Relaxed structures from a DFT study of As on O's site in SiO2 (P3221)

They can include metastable forms and reference structures, such as a clean host or a free molecule. Learned potentials proposed many of the starting structures, and made any amorphous part.

A periodic cell (AsO47Si24, charge +4, atomic moments summing to 0.6 μB), relaxed in r2SCAN:
72
Lattice="-4.9196 -8.521 0 -9.8392 0 0 0 0 -10.8317" pbc="T T T"
O -7.207 -6.388 -10.186
O -12.285 -6.05 -10.228
O -4.704 -1.602 -10.151
O -2.288 -2.643 -10.042
Si -6.287 -7.649 -9.865
O -4.77 -7.184 -9.853
O -9.752 -6.785 -9.926
O -9.695 -1.808 -9.839
O -7.11 -2.414 -9.626
Si -3.695 -2.51 -9.345
Si -11.158 -6.534 -9.207
Si -8.469 -2.118 -8.859
O -6.818 -8.496 -8.606
O -4.3 -3.838 -8.631
O -11.49 -7.854 -8.359
O -10.991 -5.265 -8.171
O -8.749 -3.628 -8.05
O -3.385 -1.895 -7.671
O -8.383 -1.063 -7.663
Si -10.065 -4.391 -7.272
Si -2.573 -0.437 -7.215
Si -12.385 -8.348 -7.108
Si -4.22 -3.372 -7.073
As -7.308 -4.377 -6.849
O -8.503 -7.857 -6.606
O -13.284 -7.116 -6.583
O -5.607 -2.735 -6.54
O -8.973 -5.319 -6.383
O -10.825 -3.302 -6.443
O -3.684 -4.483 -6.098
O -1.519 -0.806 -6.089
O -6.487 -0.363 -5.916
Si -8.535 -6.707 -5.472
Si -13.264 -5.976 -5.437
Si -10.823 -2.118 -5.313
Si -5.857 -1.685 -5.253
O -7.06 -6.202 -5.017
O -11.808 -5.882 -4.767
O -9.335 -1.837 -4.817
O -4.377 -1.559 -4.607
O -4.558 -6.34 -4.357
O -9.489 -6.878 -4.239
O -2.009 -2.588 -4.171
O -6.855 -2.411 -4.233
Si -6.024 -6.364 -3.716
Si -10.918 -6.476 -3.554
Si -8.344 -2.263 -3.607
Si -3.425 -2.264 -3.467
O -8.828 -3.694 -3.052
O -11.493 -7.85 -2.959
O -6.405 -7.766 -2.965
O -4.095 -3.58 -2.846
O -6.186 -5.163 -2.655
O -8.405 -1.152 -2.452
O -10.759 -5.345 -2.411
O -3.152 -1.214 -2.261
Si -9.798 -4.173 -1.859
Si -12.493 -8.438 -1.841
Si -7.396 -8.361 -1.849
Si -5.216 -4.161 -1.822
O -13.532 -7.293 -1.384
O -8.489 -7.307 -1.357
O -10.615 -2.853 -1.32
O -6.068 -2.936 -1.19
O -4.52 -4.944 -0.581
O -8.942 -4.765 -0.607
O -6.742 -0.449 -0.547
O -1.557 -0.322 -0.379
Si -8.642 -6.268 -0.121
Si -3.854 -6.331 -0.099
Si -10.917 -1.983 -0.031
Si -6.173 -1.85 -0.007

A periodic cell (AsO107Si54, charge +4, atomic moments summing to 0.6 μB), relaxed in r2SCAN:
162
Lattice="7.3794 -4.2605 -10.8317 0 8.521 -10.8317 7.3794 4.2605 10.8317" pbc="T T T"
O 8.89 5.627 -17.462
O 5.709 3.516 -16.891
Si 6.266 2.162 -16.189
O 7.72 2.414 -15.553
O 7.657 6.303 -15.278
Si 6.216 6.343 -14.572
Si 8.71 1.929 -14.367
Si 11.236 6.174 -14.392
O 5.691 4.965 -13.914
O 10.618 4.801 -13.842
O 8.2 0.552 -13.688
O 6.189 7.479 -13.442
O 8.743 3.061 -13.21
O 11.418 7.177 -13.108
Si 4.749 4.321 -12.739
Si 9.672 4.25 -12.653
Si 7.216 -0.036 -12.55
O 3.792 5.433 -12.065
O 8.729 5.431 -12.093
O 6.317 1.141 -11.901
O 5.669 3.671 -11.562
O 10.63 3.714 -11.457
O 3.211 7.941 -11.511
O 8.012 7.875 -11.508
O 8.044 -0.721 -11.334
O 13.02 8.058 -11.125
Si 3.687 6.538 -10.878
Si 8.562 6.488 -10.884
Si 6.193 2.338 -10.841
Si 13.501 6.403 -10.694
O 5.136 6.749 -10.222
O 7.643 2.63 -10.128
O 9.985 6.699 -10.131
O 7.613 -3.041 -9.993
O 10.162 1.722 -9.804
O 7.56 5.905 -9.764
O 12.381 5.802 -9.73
O 2.64 6.065 -9.737
O 5.195 1.861 -9.626
Si 8.706 1.853 -9.238
Si 6.133 6.207 -9.087
Si 10.93 6.004 -9.03
Si 3.78 2.129 -8.928
Si 1.276 6.282 -8.915
O 8.118 0.482 -8.568
O 10.332 4.582 -8.472
O 13.008 8.68 -8.527
O 5.593 4.825 -8.437
O 8.112 9.081 -8.428
O 3.329 9.032 -8.332
O 3.41 0.614 -8.138
O 6.25 7.288 -7.901
O 11.134 6.997 -7.763
O 1.355 7.429 -7.776
O 8.868 2.512 -7.585
O 3.875 3.081 -7.646
Si 12.11 8.18 -7.265
Si 7.224 8.391 -7.261
Si 2.324 8.573 -7.154
Si 9.688 4.003 -7.105
Si 4.758 4.359 -7.142
Si 8.126 0.906 -7.009
As 4.87 -0.042 -6.87
O 11.202 9.413 -6.703
O 3.809 5.505 -6.557
O 6.322 9.517 -6.552
O 11.188 1.007 -6.482
O 6.676 1.46 -6.525
O 8.67 5.067 -6.476
O 13.674 5.3 -6.514
O 8.243 7.691 -6.221
O 8.571 -0.274 -6.055
O 0.805 3.548 -6.028
O 10.764 3.523 -6.029
O 5.778 3.861 -5.975
O 3.152 7.968 -5.907
Si 11.094 10.435 -5.487
Si 8.855 -1.795 -5.447
Si 8.691 6.353 -5.446
Si 11.242 2.141 -5.329
Si 1.335 2.213 -5.336
Si 6.371 2.553 -5.281
Si 3.742 6.58 -5.335
O 5.155 -1.79 -4.981
O 10.179 6.573 -4.861
O 2.854 2.403 -4.846
O 12.713 2.301 -4.725
O 5.222 6.82 -4.738
O 10.243 -1.67 -4.646
O 7.837 2.712 -4.649
O 5.332 1.829 -4.299
O 10.119 10.081 -4.305
O 10.205 1.754 -4.152
O 2.796 5.975 -4.172
O 12.648 5.96 -4.182
O 7.691 6.056 -4.218
O 5.299 10.195 -4.223
Si 3.849 1.992 -3.637
Si 11.163 6.222 -3.625
Si 6.226 6.288 -3.592
Si 8.68 10.444 -3.623
Si 13.693 1.937 -3.5
Si 8.772 2.048 -3.475
O 3.411 0.545 -3.08
O 8.139 0.662 -2.97
O 5.74 4.857 -3.015
O 10.674 4.87 -2.894
O 8.151 9.109 -2.912
O 13.207 0.564 -2.764
O 11.192 7.446 -2.566
O 8.839 11.636 -2.562
O 3.845 3.118 -2.492
O 13.643 3.109 -2.396
O 6.27 7.371 -2.378
O 8.842 3.099 -2.265
Si 2.398 0.007 -1.935
Si 7.137 0.033 -1.86
Si 4.769 4.287 -1.859
Si 12.115 -0.019 -1.752
Si 7.199 8.526 -1.75
Si 9.765 4.295 -1.704
O 1.492 1.237 -1.418
O 11.037 1.064 -1.259
O 6.175 1.179 -1.266
O 3.858 5.489 -1.286
O 6.305 9.773 -1.174
O 8.85 5.46 -1.088
O 5.638 3.683 -0.641
O 10.72 3.657 -0.544
O 8.079 7.923 -0.526
Si 1.274 2.107 -0.077
Si 11.057 2.167 -0.058
Si 6.132 2.261 -0.066
Si 3.82 6.567 -0.094
Si 8.628 6.533 0.086
O 12.576 2.073 0.518
O 7.626 2.424 0.523
O 5.233 6.768 0.64
O 2.619 2.362 0.745
Si 13.465 0.8 0.924
O 10.039 6.777 0.86
O 7.487 11.018 0.875
O 10.081 1.706 1.133
O 5.166 1.754 1.117
O 7.648 5.921 1.205
Si 8.583 1.906 1.691
Si 3.732 1.916 1.826
Si 6.186 6.214 1.827
O 5.629 4.848 2.461
O 8.21 9.126 2.543
O 8.633 3.125 2.794
O 3.792 3.052 2.982
O 6.306 7.333 2.982
Si 4.757 4.162 3.63
Si 9.484 4.181 3.568
Si 7.248 8.453 3.654
O 8.699 5.285 4.356
O 10.599 3.363 4.558
O 5.732 3.525 4.747
Si 6.257 2.147 5.399
O 7.743 2.412 5.99
O 7.788 5.982 6.717

A periodic cell (AsO47Si24, charge +5), relaxed in HSE06:
72
Lattice="-4.9196 -8.521 0 -9.8392 0 0 0 0 -10.8317" pbc="T T T"
Si -1.288 -2.062 -10.782
O -7.238 -6.411 -10.356
O -4.719 -7.233 -10.318
O -9.644 -1.806 -10.202
Si -6.225 -7.621 -10.085
O -4.647 -1.889 -10.101
O -12.266 -5.928 -9.878
O -9.723 -6.802 -9.745
O -7.095 -2.494 -9.651
O -2.209 -2.512 -9.556
Si -8.533 -2.069 -9.112
Si -11.098 -6.529 -8.975
Si -3.645 -2.17 -8.901
O -6.375 -8.234 -8.624
O -11.541 -7.892 -8.27
O -8.809 -3.595 -8.275
O -4.061 -3.392 -7.882
O -8.546 -1.085 -7.871
O -3.6 -0.935 -7.869
O -10.791 -5.418 -7.798
As -7.29 -4.488 -7.661
Si -7.337 -8.504 -7.355
Si -12.543 -8.466 -7.177
Si -9.987 -4.241 -7.183
O -7.999 -7.119 -6.823
O -13.5 -7.388 -6.5
O -6.31 -3.31 -6.535
O -10.77 -3.086 -6.501
Si -4.584 -3.584 -6.411
O -8.601 -4.799 -6.319
O -6.67 -0.675 -6.057
O -1.626 -0.607 -6.101
O -4.263 -4.955 -5.779
Si -8.287 -6.311 -5.463
Si -10.915 -1.915 -5.366
Si -13.479 -6.372 -5.253
Si -6.316 -2.01 -5.336
O -4.64 -2.353 -5.161
O -11.983 -6.092 -4.779
O -6.945 -5.993 -4.69
O -9.506 -1.665 -4.667
O -9.51 -6.691 -4.562
O -2.177 -2.547 -4.356
O -4.574 -6.897 -4.066
O -7.082 -2.443 -4.052
Si -10.886 -6.537 -3.688
Si -3.562 -2.454 -3.599
Si -6.025 -6.575 -3.472
Si -8.562 -2.092 -3.42
O -11.188 -7.997 -3.06
O -4.18 -3.753 -2.961
O -6.658 -7.957 -2.906
O -9.063 -3.462 -2.796
O -10.793 -5.377 -2.582
O -3.585 -1.24 -2.545
O -8.414 -0.902 -2.374
O -6.025 -5.486 -2.299
Si -2.795 -0.005 -1.863
Si -12.201 -8.396 -1.848
Si -10.044 -4.212 -1.783
Si -5.125 -4.284 -1.726
O -12.872 -7.016 -1.393
O -8.758 -7.459 -1.308
O -11.088 -3.081 -1.177
O -6.043 -3.077 -1.191
O -9.176 -4.873 -0.582
O -6.533 -0.567 -0.584
O -4.213 -4.815 -0.515
O -1.823 -0.455 -0.421
Si -8.765 -6.355 -0.115
Si -13.426 -6.238 -0.111
Si -6.064 -1.988 -0.015

A periodic cell (AsO47Si24, charge +4, net moment 1 μB), relaxed in HSE06:
72
Lattice="-4.9196 -8.521 0 -9.8392 0 0 0 0 -10.8317" pbc="T T T"
Si -1.367 -1.961 -10.804
O -4.831 -7.158 -10.346
O -7.342 -6.352 -10.332
O -9.797 -1.572 -10.164
Si -6.324 -7.57 -10.087
O -7.382 -2.55 -9.887
O -4.889 -1.926 -9.925
O -9.84 -6.818 -9.793
O -12.371 -5.949 -9.752
O -2.369 -2.483 -9.681
Si -8.745 -2.219 -9.132
Si -11.172 -6.613 -8.923
Si -3.738 -2.201 -8.881
O -6.469 -8.184 -8.625
O -9.349 -3.65 -8.603
O -11.615 -8.044 -8.352
O -4.021 -3.449 -7.852
O -8.526 -1.319 -7.812
O -3.612 -0.993 -7.831
O -10.829 -5.633 -7.657
As -7.042 -4.543 -7.634
Si -10.014 -4.329 -7.31
Si -2.421 -0.052 -7.321
Si -7.618 -0.127 -7.202
O -8.055 -7.288 -6.67
O -13.456 -7.547 -6.481
O -8.534 -4.826 -6.482
O -10.775 -3.317 -6.368
Si -4.442 -3.644 -6.343
O -6.138 -3.439 -6.348
O -1.508 -0.753 -6.2
O -6.576 -0.786 -6.107
O -4.051 -5.018 -5.77
Si -8.234 -6.242 -5.484
Si -10.807 -2.024 -5.389
Si -13.392 -6.487 -5.274
Si -6.199 -2.072 -5.308
O -4.492 -2.367 -5.123
O -11.896 -6.236 -4.816
O -6.853 -5.921 -4.76
O -9.37 -1.74 -4.742
O -9.389 -6.512 -4.453
O -2.035 -2.473 -4.248
O -4.533 -6.92 -4.082
O -6.948 -2.396 -3.98
Si -10.811 -6.455 -3.663
Si -3.46 -2.407 -3.574
Si -5.975 -6.512 -3.515
Si -8.464 -2.046 -3.432
O -11.08 -7.881 -2.957
O -6.672 -7.85 -2.917
O -4.051 -3.706 -2.91
O -10.846 -5.202 -2.653
O -8.978 -3.365 -2.713
O -3.586 -1.15 -2.578
O -8.364 -0.777 -2.473
O -5.945 -5.407 -2.358
Si -7.757 -8.41 -1.901
Si -12.169 -8.314 -1.831
Si -10.063 -4.099 -1.795
Si -5.062 -4.221 -1.726
O -8.803 -7.342 -1.354
O -12.864 -6.957 -1.337
O -5.987 -3.007 -1.24
O -11.097 -2.948 -1.222
O -9.286 -4.822 -0.575
O -6.543 -0.532 -0.586
O -4.209 -4.764 -0.478
O -1.921 -0.349 -0.439
Si -8.86 -6.293 -0.106
Si -3.632 -6.207 -0.059
Si -6.203 -1.991 -0.013

A periodic cell (AsO47Si24, charge +3), relaxed in HSE06:
72
Lattice="-4.9196 -8.521 0 -9.8392 0 0 0 0 -10.8317" pbc="T T T"
Si -11.011 -2.064 -10.661
O -7.169 -6.434 -10.5
O -4.635 -1.692 -10.197
O -12.203 -5.961 -9.995
Si -6.239 -7.621 -9.948
O -4.739 -7.105 -9.933
O -9.682 -6.796 -9.836
O -7.107 -2.385 -9.834
O -9.695 -1.748 -9.802
O -2.294 -2.676 -9.713
Si -3.746 -2.378 -9.055
Si -11.048 -6.52 -9.038
Si -8.39 -2.118 -8.952
O -6.662 -8.147 -8.515
O -4.423 -3.733 -8.46
O -11.463 -7.865 -8.287
O -8.664 -3.68 -8.299
As -7.353 -5.104 -7.967
O -10.74 -5.365 -7.918
O -3.554 -1.375 -7.805
O -8.236 -1.197 -7.674
Si -2.594 -0.22 -7.259
Si -9.83 -4.3 -7.216
Si -12.345 -8.443 -7.07
Si -5.278 -4.033 -7.128
O -8.392 -7.551 -6.598
O -13.419 -7.364 -6.571
O -10.61 -3.191 -6.458
O -8.544 -5.038 -6.387
O -5.836 -2.731 -6.438
O -4.547 -5.023 -6.13
O -1.576 -0.733 -6.14
O -6.464 -0.334 -5.842
Si -8.457 -6.463 -5.422
Si -3.748 -6.25 -5.426
Si -10.857 -2.01 -5.349
Si -5.929 -1.705 -5.187
O -12.158 -5.785 -4.848
O -7.079 -6.282 -4.676
O -9.449 -1.638 -4.702
O -9.706 -6.48 -4.483
O -4.482 -1.549 -4.494
O -2.075 -2.578 -4.283
O -4.601 -6.814 -4.185
O -6.97 -2.331 -4.142
Si -11.124 -6.297 -3.718
Si -6.019 -6.582 -3.491
Si -3.469 -2.344 -3.511
Si -8.444 -2.128 -3.537
O -11.493 -7.735 -3.096
O -4.079 -3.729 -2.973
O -8.966 -3.543 -2.973
O -6.443 -7.95 -2.729
O -10.973 -5.188 -2.551
O -6.041 -5.373 -2.438
O -8.417 -1.02 -2.374
O -3.178 -1.437 -2.187
Si -12.358 -8.361 -1.886
Si -9.948 -4.156 -1.868
Si -5.089 -4.232 -1.807
Si -2.589 -0.047 -1.729
O -8.683 -7.551 -1.347
O -13.258 -7.173 -1.296
O -5.971 -2.991 -1.273
O -10.742 -2.934 -1.126
O -9.077 -4.934 -0.745
O -6.487 -0.444 -0.721
O -4.297 -4.845 -0.529
O -1.66 -0.421 -0.252
Si -8.715 -6.395 -0.213
Si -6.041 -1.867 -0.129
Si -3.688 -6.244 -0.025

A periodic cell (AsO47Si24, charge +2, net moment 1 μB), relaxed in HSE06:
72
Lattice="-4.9196 -8.521 0 -9.8392 0 0 0 0 -10.8317" pbc="T T T"
Si -1.201 -1.988 -10.72
O -7.169 -6.43 -10.505
O -4.719 -1.808 -10.129
Si -6.248 -7.63 -9.976
O -4.749 -7.105 -9.98
O -12.208 -5.952 -9.963
O -9.711 -1.501 -9.976
O -9.688 -6.765 -9.798
O -7.246 -2.394 -9.799
O -2.291 -2.614 -9.744
Si -11.067 -6.542 -8.994
Si -3.738 -2.422 -9.026
Si -8.583 -2.106 -8.974
O -6.665 -8.232 -8.573
O -9.206 -3.513 -8.468
O -11.514 -7.937 -8.351
O -4.279 -3.81 -8.39
As -7.058 -5.205 -7.966
O -10.796 -5.496 -7.784
O -3.58 -1.382 -7.805
O -8.36 -1.178 -7.689
Si -9.868 -4.318 -7.254
Si -2.572 -0.259 -7.276
Si -12.4 -8.47 -7.111
Si -5.174 -4.123 -7.066
O -8.338 -7.594 -6.578
O -13.392 -7.323 -6.576
O -8.49 -5.015 -6.517
O -5.79 -2.783 -6.465
O -10.652 -3.412 -6.23
O -1.537 -0.857 -6.216
O -4.327 -4.909 -5.968
O -6.511 -0.387 -5.894
Si -8.38 -6.389 -5.517
Si -3.664 -6.256 -5.375
Si -10.862 -2.089 -5.322
Si -5.934 -1.743 -5.246
O -6.993 -6.19 -4.771
O -12.069 -5.881 -4.772
O -9.456 -1.651 -4.696
O -9.581 -6.447 -4.497
O -4.501 -1.538 -4.531
O -4.569 -6.843 -4.172
O -2.085 -2.498 -4.185
O -6.964 -2.363 -4.18
Si -10.981 -6.333 -3.69
Si -8.42 -2.116 -3.553
Si -6.011 -6.561 -3.543
Si -3.517 -2.29 -3.492
O -11.32 -7.769 -3.035
O -4.119 -3.67 -2.935
O -8.924 -3.508 -2.924
O -6.544 -7.91 -2.811
O -6.027 -5.382 -2.454
O -10.88 -5.208 -2.531
O -8.356 -0.972 -2.426
O -3.309 -1.344 -2.181
Si -12.273 -8.366 -1.873
Si -7.595 -8.48 -1.761
Si -5.114 -4.232 -1.787
Si -9.924 -4.121 -1.838
O -8.738 -7.438 -1.353
O -13.16 -7.154 -1.303
O -6.051 -3.056 -1.209
O -10.783 -2.905 -1.16
O -9.074 -4.855 -0.671
O -6.482 -0.498 -0.68
O -4.283 -4.856 -0.541
O -1.735 -0.368 -0.327
Si -8.724 -6.33 -0.165
Si -6.133 -1.937 -0.051
Si -3.663 -6.248 -0.031

A periodic cell (AsO47Si24, charge +1), relaxed in HSE06:
72
Lattice="-4.9196 -8.521 0 -9.8392 0 0 0 0 -10.8317" pbc="T T T"
Si -3.656 -6.252 -10.823
Si -10.842 -2.077 -10.779
O -7.067 -6.219 -10.488
O -11.996 -6.069 -10.269
O -4.526 -1.75 -10.314
O -9.461 -1.981 -9.94
O -9.518 -6.817 -9.757
O -2.111 -2.62 -9.753
O -6.906 -2.557 -9.662
O -4.647 -6.505 -9.56
Si -6.202 -6.483 -9.174
Si -10.954 -6.474 -9.116
Si -3.54 -2.245 -9.143
Si -8.289 -2.291 -8.909
O -4.106 -3.584 -8.432
O -11.448 -7.758 -8.291
O -6.551 -7.806 -8.326
O -10.791 -5.197 -8.136
O -8.538 -3.761 -8.095
O -3.444 -1.106 -8.019
O -8.202 -1.171 -7.773
As -6.97 -5.042 -7.488
Si -7.54 -8.5 -7.244
Si -9.916 -4.266 -7.194
Si -5.023 -3.872 -7.154
Si -12.386 -8.391 -7.149
O -10.733 -2.968 -6.759
O -13.489 -7.326 -6.667
O -8.593 -7.483 -6.558
O -5.516 -2.519 -6.48
O -4.303 -4.873 -6.132
O -1.69 -0.581 -6.081
O -9.357 -5.027 -5.909
O -6.595 -0.283 -5.851
Si -3.748 -6.242 -5.474
Si -1.17 -1.98 -5.491
Si -8.725 -6.418 -5.343
Si -5.989 -1.635 -5.219
O -12.143 -5.992 -4.823
O -7.289 -6.175 -4.669
O -9.636 -1.739 -4.706
O -2.308 -2.614 -4.541
O -4.763 -6.767 -4.353
O -7.119 -2.396 -4.36
O -4.673 -1.396 -4.335
O -9.744 -6.918 -4.214
Si -6.167 -6.594 -3.593
Si -11.182 -6.497 -3.627
Si -8.554 -2.259 -3.63
Si -3.571 -2.311 -3.581
O -8.987 -3.708 -3.079
O -4.215 -3.717 -3.131
O -6.519 -8.002 -2.903
O -11.769 -7.796 -2.896
O -11.035 -5.29 -2.569
O -6.065 -5.442 -2.474
O -8.502 -1.225 -2.393
O -3.13 -1.514 -2.264
Si -9.945 -4.303 -1.925
Si -5.081 -4.308 -1.9
Si -2.429 -0.182 -1.717
Si -7.648 -0.035 -1.73
O -8.505 -7.699 -1.206
O -10.688 -3.101 -1.168
O -5.967 -3.139 -1.225
O -13.552 -7.53 -0.973
O -9.052 -5.104 -0.858
O -4.098 -4.924 -0.778
O -6.617 -0.653 -0.646
O -1.44 -0.624 -0.505
Si -8.574 -6.466 -0.183
Si -5.995 -2.018 -0.073

A periodic cell (AsO47Si24, net moment 1 μB), relaxed in HSE06:
72
Lattice="-4.9196 -8.521 0 -9.8392 0 0 0 0 -10.8317" pbc="T T T"
Si -6.096 -2.076 -10.794
O -6.974 -6.335 -10.453
O -11.949 -6.114 -10.31
O -4.631 -1.834 -10.182
O -9.484 -1.665 -10.151
O -2.115 -2.473 -9.783
O -4.541 -6.827 -9.659
O -9.478 -6.727 -9.684
O -7.091 -2.53 -9.602
Si -6.065 -6.687 -9.151
Si -10.964 -6.507 -9.095
Si -3.543 -2.276 -9.08
Si -8.53 -2.18 -8.96
O -6.514 -8.066 -8.425
O -11.446 -7.861 -8.372
O -3.933 -3.679 -8.389
O -9.154 -3.502 -8.296
O -10.986 -5.326 -8.004
O -3.509 -1.163 -7.919
O -8.386 -1.067 -7.804
As -6.748 -5.125 -7.691
Si -12.408 -8.399 -7.195
Si -10.107 -4.235 -7.224
Si -2.589 -0.039 -7.246
Si -4.885 -4.037 -7.131
O -8.473 -7.422 -6.624
O -13.366 -7.229 -6.637
O -11.072 -3.135 -6.563
O -5.549 -2.675 -6.576
O -9.285 -4.953 -6.036
O -4.039 -4.746 -5.953
O -1.713 -0.629 -6.027
O -6.603 -0.396 -5.945
Si -8.626 -6.308 -5.455
Si -3.632 -6.201 -5.394
Si -1.233 -2.027 -5.393
Si -5.989 -1.758 -5.343
O -7.199 -6.007 -4.768
O -9.597 -1.832 -4.783
O -12.057 -6.04 -4.662
O -4.662 -1.489 -4.483
O -7.088 -2.488 -4.41
O -9.595 -6.856 -4.292
O -4.727 -6.757 -4.35
O -2.239 -2.524 -4.241
Si -6.162 -6.538 -3.655
Si -8.515 -2.302 -3.687
Si -10.995 -6.55 -3.568
Si -3.645 -2.266 -3.507
O -6.675 -7.933 -3.029
O -8.955 -3.703 -3.028
O -4.239 -3.668 -2.99
O -11.486 -7.924 -2.899
O -6.057 -5.453 -2.468
O -8.43 -1.199 -2.514
O -10.855 -5.402 -2.44
O -3.431 -1.32 -2.234
Si -9.881 -4.272 -1.834
Si -5.117 -4.329 -1.807
Si -7.53 -0.074 -1.802
Si -2.585 -0.035 -1.792
O -13.426 -7.475 -1.188
O -8.579 -7.491 -1.232
O -10.739 -3.071 -1.188
O -6.045 -3.222 -1.097
O -4.139 -4.969 -0.694
O -8.947 -4.925 -0.691
O -1.547 -0.543 -0.664
O -6.63 -0.712 -0.627
Si -8.512 -6.354 -0.092
Si -13.438 -6.339 -0.045
Si -10.895 -1.945 -0.04

A periodic cell (AsO47Si24, charge -1), relaxed in HSE06:
72
Lattice="-4.9196 -8.521 0 -9.8392 0 0 0 0 -10.8317" pbc="T T T"
Si -6.074 -2.047 -10.795
O -6.947 -6.407 -10.486
O -11.949 -6.13 -10.295
O -4.621 -1.808 -10.155
O -9.505 -1.633 -10.144
O -2.128 -2.513 -9.766
O -9.474 -6.746 -9.699
O -4.553 -6.833 -9.637
O -7.112 -2.456 -9.64
Si -6.09 -6.672 -9.1
Si -10.949 -6.516 -9.092
Si -3.554 -2.311 -9.045
Si -8.536 -2.155 -8.964
O -6.566 -8.136 -8.517
O -11.429 -7.868 -8.362
O -3.969 -3.718 -8.406
O -9.198 -3.463 -8.324
O -10.966 -5.332 -8.008
O -3.493 -1.221 -7.864
O -8.393 -1.049 -7.799
As -6.795 -5.203 -7.643
Si -2.574 -0.044 -7.267
Si -12.404 -8.391 -7.185
Si -10.097 -4.226 -7.236
Si -4.977 -4.103 -7.174
O -8.505 -7.491 -6.6
O -13.336 -7.208 -6.629
O -11.067 -3.135 -6.562
O -5.582 -2.695 -6.604
O -9.29 -4.936 -6.039
O -4.013 -4.689 -5.977
O -1.663 -0.612 -6.049
O -6.609 -0.41 -5.939
Si -8.598 -6.3 -5.502
Si -3.659 -6.148 -5.417
Si -1.219 -2.015 -5.408
Si -5.99 -1.786 -5.373
O -9.588 -1.836 -4.779
O -12.102 -5.991 -4.639
O -7.274 -5.996 -4.642
O -4.664 -1.519 -4.508
O -9.638 -6.847 -4.373
O -4.755 -6.727 -4.38
O -7.08 -2.493 -4.404
O -2.224 -2.5 -4.247
Si -8.501 -2.291 -3.681
Si -10.998 -6.522 -3.605
Si -6.162 -6.53 -3.63
Si -3.64 -2.27 -3.527
O -6.627 -7.942 -2.994
O -8.935 -3.677 -2.995
O -4.204 -3.674 -2.977
O -11.491 -7.889 -2.916
O -10.824 -5.391 -2.458
O -8.413 -1.173 -2.522
O -6.019 -5.455 -2.434
O -3.448 -1.305 -2.265
Si -9.861 -4.275 -1.818
Si -5.084 -4.324 -1.786
Si -7.513 -0.046 -1.811
Si -2.592 -0.037 -1.793
O -8.592 -7.487 -1.257
O -13.418 -7.471 -1.171
O -10.731 -3.091 -1.156
O -6.005 -3.201 -1.093
O -4.111 -4.963 -0.67
O -8.925 -4.937 -0.684
O -6.578 -0.686 -0.665
O -1.59 -0.581 -0.658
Si -8.483 -6.371 -0.089
Si -13.451 -6.346 -0.01
Si -10.914 -1.959 -0.013

A periodic cell (AsO47Si24, charge +5), relaxed in DD-RSH-CAM:
72
Lattice="-4.9196 -8.521 0 -9.8392 0 0 0 0 -10.8317" pbc="T T T"
Si -1.313 -2.087 -10.736
O -4.793 -7.238 -10.399
O -7.31 -6.503 -10.368
Si -6.263 -7.658 -10.105
O -9.723 -1.828 -10.082
O -4.713 -1.908 -10.038
O -9.823 -6.812 -9.841
O -12.365 -5.998 -9.812
O -7.157 -2.432 -9.749
O -2.289 -2.515 -9.572
Si -8.523 -2.025 -9.103
Si -11.115 -6.497 -8.988
Si -3.684 -2.158 -8.882
O -6.381 -8.222 -8.638
O -11.474 -7.79 -8.156
O -8.714 -3.511 -8.197
O -10.707 -5.321 -7.933
O -8.471 -0.999 -7.923
O -3.577 -0.907 -7.911
O -4.078 -3.323 -7.818
As -7.26 -4.466 -7.642
Si -2.391 -0.009 -7.371
Si -12.491 -8.44 -7.151
Si -9.91 -4.231 -7.209
O -7.96 -7.2 -6.754
O -6.319 -3.345 -6.51
O -13.44 -7.412 -6.426
O -8.552 -4.87 -6.388
Si -4.597 -3.594 -6.379
O -10.668 -3.151 -6.433
O -1.588 -0.706 -6.189
O -6.659 -0.733 -6.085
O -4.287 -4.978 -5.813
Si -8.304 -6.345 -5.47
Si -10.917 -1.958 -5.374
Si -6.338 -2.043 -5.344
Si -13.509 -6.364 -5.233
O -4.691 -2.403 -5.138
O -9.595 -6.604 -4.656
O -12.063 -6.044 -4.7
O -7.027 -6.033 -4.628
O -9.583 -1.67 -4.591
O -2.238 -2.557 -4.439
O -4.645 -6.869 -4.097
O -7.152 -2.442 -4.104
Si -10.9 -6.461 -3.702
Si -3.557 -2.459 -3.609
Si -6.056 -6.561 -3.452
Si -8.573 -2.053 -3.409
O -11.15 -7.899 -3.051
O -4.173 -3.723 -2.947
O -6.639 -7.916 -2.822
O -9.043 -3.365 -2.692
O -10.745 -5.295 -2.635
O -3.502 -1.253 -2.576
O -8.335 -0.835 -2.444
O -6.003 -5.443 -2.336
Si -12.137 -8.369 -1.87
Si -10.012 -4.194 -1.763
Si -2.774 -0.029 -1.845
Si -5.093 -4.29 -1.731
O -8.766 -7.53 -1.306
O -12.812 -7.045 -1.331
O -5.976 -3.1 -1.165
O -11.044 -3.11 -1.1
O -6.461 -0.599 -0.675
O -9.159 -4.943 -0.633
O -4.186 -4.872 -0.567
O -1.828 -0.493 -0.405
Si -8.803 -6.414 -0.149
Si -13.451 -6.28 -0.107
Si -6.062 -1.991 -0.038
